Relaxed structures: HfSn3S8

The amount of Cl in HfSn3S8 was varied, by putting it in place of one S atom (next to 1 Hf and 2 Sn) in cells of 24 and 12 atoms. In each cell the atoms and the lattice relaxed.

Cl substituting for S (next to 1 Hf and 2 Sn) in HfSn3S8 (R-3m), 6.25% Cl, relaxed in PBE (GPAW):
24
Lattice="0 0 -7.5529 6.4 -0.0032 -3.7764 -4.261 -12.2002 0" pbc="T T T"
S 3.204 -4.58 -9.516
S 1.01 -10.708 -9.37
Sn 1.098 -6.113 -9.436
Sn -1.167 -12.074 -9.327
S -2.145 -10.542 -7.553
Hf 0.086 -9.097 -7.553
S 2.137 -7.637 -7.553
Sn -2.103 -6.116 -7.553
S 0.036 -4.645 -7.553
S 4.205 -1.458 -7.553
Sn 6.372 -0.044 -7.553
Sn -1.167 -12.074 -5.779
S 1.01 -10.708 -5.736
S -1.007 -7.644 -5.739
Sn 1.098 -6.113 -5.67
S 3.204 -4.58 -5.59
S 1.147 -1.541 -5.568
S -2.14 -10.736 -3.776
S 2.15 -7.576 -3.776
S 0.052 -4.575 -3.776
Hf 2.093 -3.156 -3.776
Cl 4.223 -1.635 -3.776
S 1.147 -1.541 -1.985
S -1.007 -7.644 -1.814

Cl substituting for S (next to 1 Hf and 2 Sn) in HfSn3S8 (R-3m), 12.5% Cl, relaxed in PBE (GPAW):
12
Lattice="2.1126 6.1685 -3.8415 -4.2355 6.1714 0 2.1126 6.1685 3.8415" pbc="T T T"
Sn -1.142 6.292 -1.802
S 1.026 7.687 -1.817
S -0.966 10.755 -1.795
S -0.053 4.701 0
S -2.13 7.839 0
Hf 0.033 9.216 0
Cl 2.123 10.658 0
Sn -2.121 12.286 0
S 0.019 13.8 0
Sn -1.142 6.292 1.802
S 1.026 7.687 1.817
S -0.966 10.755 1.795
